Crystal record: Cs2Rb2KCuBi2 (R-3m)

Cs2Rb2KCuBi2 was built from Cs2Rb2KCuSb2 (R-3m) by replacing Sb by Bi.

HSE06: hybrid DFT (VASP), gave the structure
r2SCAN: meta-GGA DFT (VASP), relaxed for itself
MACE-MPA-0: machine-learned potential, relaxed for itself
r2SCAN+D4: meta-GGA DFT (VASP), at the HSE06 geometry

Computing times, on virtual CPUs of a shared Intel Xeon server
Method | k-points | One run
HSE06 (VASP) | 3×3×3 | not given
r2SCAN (VASP) | 5×5×5 | not given
r2SCAN+D4 (VASP) | 5×5×5 | not given
TASK (GPAW) | 5×5×5 | 14 min on 2 CPUs
M06-HF (VASP) | 3×3×3 | not given
MACE-MPA-0 | n/a | under 1 s on 1 CPU
One run is the wall time to compute the 8-atom cell from scratch, at fixed geometry with those k-points, plus any analysis of its bands, orbitals and charges, which differs between methods. Semilocal runs correct the energies, forces and stresses of HSE06 (VASP) for a coarse k-mesh, and a single run's time leaves them out.

Spin-orbit coupling is left out of the properties listed below, though the crystal holds Bi. The HSE06 k-mesh is coarse, which can put its gap about 0.05 eV off.

The crystal is trigonal (R-3m). Its primitive cell in extended XYZ format, in Å:
8
Lattice="0 3.2055 -5.5521 0 -6.411 0 -9.8517 0 3.7014" pbc="T T T"
K 0 0 0
Cu -4.926 -3.206 1.851
Rb -8.427 0 0
Rb -1.425 -3.206 -1.851
Bi -2.32 0 -3.701
Bi -7.532 -3.206 1.851
Cs -4.109 0 0
Cs -5.743 -3.206 -1.851

Property | Method and value
Band gap (eV) | HSE06 gives 0.78, r2SCAN gives 0.73, r2SCAN+D4 gives 0.67
Formation energy (eV/atom) | HSE06 gives −0.353, r2SCAN gives −0.408, MACE-MPA-0 gives −0.265
Volume per atom (Å³) | HSE06 gives 43.83, r2SCAN gives 43.10, MACE-MPA-0 gives 44.46
Harmonic-mean electron mass (m_e) | HSE06 gives 0.146, r2SCAN gives 0.169
Harmonic-mean hole mass (m_e) | HSE06 gives 2.04

In HSE06 the gap is indirect. M06-HF typically makes a semiconductor's gap 4.5 eV too wide. The hybrid M06-HF in the program VASP disagrees on the band gap, giving 4.73 eV. TASK in the program GPAW disagrees on the band gap, giving 1.93 eV.

At 0 K, MACE-MPA-0 finds almost no stiffness against one strain.